Relaxed structures: UCuGa

Films of UCuGa with (11-20) faces were cut to different thicknesses. Each has the bulk's composition, and bare surfaces. The in-plane lattice was held at the bulk's, and all atoms relaxed.

UCuGa (P63/mmc), spin-polarized, relaxed in PBEsol:
{"group": "P6_3/mmc", "cell": {"a": 4.573, "c": 5.542}, "sites": [["Cu", "2c", "1/3", "2/3", 0.25], ["Ga", "2d", "1/3", "2/3", 0.75], ["U", "2a", 0, 0, 0]]}

UCuGa (P63/mmc), spin-polarized, relaxed in r2SCAN:
{"group": "P6_3/mmc", "cell": {"a": 4.633, "c": 5.7}, "sites": [["Cu", "2c", "1/3", "2/3", 0.25], ["Ga", "2d", "1/3", "2/3", 0.75], ["U", "2a", 0, 0, 0]]}

The (11-20) surface of UCuGa (P63/mmc), 4.6 Å film, spin-polarized, relaxed in PBEsol:
12
Lattice="5.5419 0 0 0 7.9207 0 0 0 15.2865" pbc="T T F"
Ga 1.385 1.307 6.423
Ga 4.156 6.614 6.423
Cu 4.156 1.317 6.568
U 0 3.96 6.579
U 2.771 3.96 6.579
Cu 1.385 6.604 6.568
U 0 0 8.707
U 2.771 0 8.707
Cu 1.385 2.644 8.718
Cu 4.156 5.277 8.718
Ga 4.156 2.654 8.864
Ga 1.385 5.267 8.864

The (11-20) surface of UCuGa (P63/mmc), 4.6 Å film, spin-polarized, relaxed in r2SCAN:
12
Lattice="5.7001 0 0 0 8.0246 0 0 0 15.2865" pbc="T T F"
Ga 1.425 1.308 6.445
Ga 4.275 6.717 6.445
U 0 4.012 6.496
U 2.85 4.012 6.496
Cu 4.275 1.257 6.605
Cu 1.425 6.768 6.605
Cu 1.425 2.755 8.682
Cu 4.275 5.269 8.682
U 0 0 8.79
U 2.85 0 8.79
Ga 4.275 2.704 8.842
Ga 1.425 5.32 8.842

The (11-20) surface of UCuGa (P63/mmc), 6.9 Å film, spin-polarized, relaxed in PBEsol:
18
Lattice="5.5419 0 0 0 7.9207 0 0 0 17.5729" pbc="T T F"
Ga 1.385 1.297 6.421
Ga 4.156 6.624 6.421
Cu 4.156 1.292 6.559
U 0 3.96 6.555
U 2.771 3.96 6.555
Cu 1.385 6.629 6.559
U 0 0 8.786
U 2.771 0 8.786
Cu 1.385 2.609 8.786
Ga 4.156 2.641 8.786
Ga 1.385 5.279 8.786
Cu 4.156 5.312 8.786
Cu 4.156 1.292 11.014
U 0 3.96 11.018
U 2.771 3.96 11.018
Cu 1.385 6.629 11.014
Ga 1.385 1.297 11.152
Ga 4.156 6.624 11.152

The (11-20) surface of UCuGa (P63/mmc), 6.9 Å film, spin-polarized, relaxed in r2SCAN:
18
Lattice="5.7001 0 0 0 8.0246 0 0 0 17.5729" pbc="T T F"
Ga 1.425 1.302 6.38
Ga 4.275 6.722 6.38
U 0 4.012 6.508
U 2.85 4.012 6.508
Cu 4.275 1.279 6.567
Cu 1.425 6.746 6.567
U 0 0 8.786
U 2.85 0 8.786
Cu 1.425 2.665 8.786
Ga 4.275 2.683 8.786
Ga 1.425 5.342 8.786
Cu 4.275 5.36 8.786
Cu 4.275 1.279 11.006
Cu 1.425 6.746 11.006
U 0 4.012 11.065
U 2.85 4.012 11.065
Ga 1.425 1.302 11.193
Ga 4.275 6.722 11.193

The (11-20) surface of UCuGa (P63/mmc), 9.1 Å film, spin-polarized, relaxed in PBEsol:
24
Lattice="5.5419 0 0 0 7.9207 0 0 0 19.8594" pbc="T T F"
Ga 1.385 1.297 6.41
Ga 4.156 6.624 6.41
Cu 4.156 1.294 6.552
U 0 3.96 6.566
U 2.771 3.96 6.566
Cu 1.385 6.626 6.552
U 0 0 8.766
U 2.771 0 8.766
Cu 1.385 2.629 8.791
Ga 4.156 2.642 8.802
Ga 1.385 5.279 8.802
Cu 4.156 5.292 8.791
Ga 1.385 1.318 11.057
Cu 4.156 1.331 11.069
U 0 3.96 11.094
U 2.771 3.96 11.094
Cu 1.385 6.589 11.069
Ga 4.156 6.602 11.057
U 0 0 13.294
U 2.771 0 13.294
Cu 1.385 2.666 13.308
Cu 4.156 5.255 13.308
Ga 4.156 2.664 13.449
Ga 1.385 5.257 13.449

The (11-20) surface of UCuGa (P63/mmc), 9.1 Å film, spin-polarized, relaxed in r2SCAN:
24
Lattice="5.7001 0 0 0 8.0246 0 0 0 19.8594" pbc="T T F"
Ga 1.425 1.314 6.37
Ga 4.275 6.711 6.37
U 0 4.012 6.459
U 2.85 4.012 6.459
Cu 4.275 1.274 6.555
Cu 1.425 6.75 6.555
U 0 0 8.763
U 2.85 0 8.763
Cu 1.425 2.678 8.761
Ga 4.275 2.69 8.767
Ga 1.425 5.335 8.767
Cu 4.275 5.347 8.761
Ga 1.425 1.323 11.092
Cu 4.275 1.335 11.098
U 0 4.012 11.097
U 2.85 4.012 11.097
Cu 1.425 6.69 11.098
Ga 4.275 6.702 11.092
Cu 1.425 2.738 13.305
Cu 4.275 5.287 13.305
U 0 0 13.401
U 2.85 0 13.401
Ga 4.275 2.698 13.489
Ga 1.425 5.326 13.489
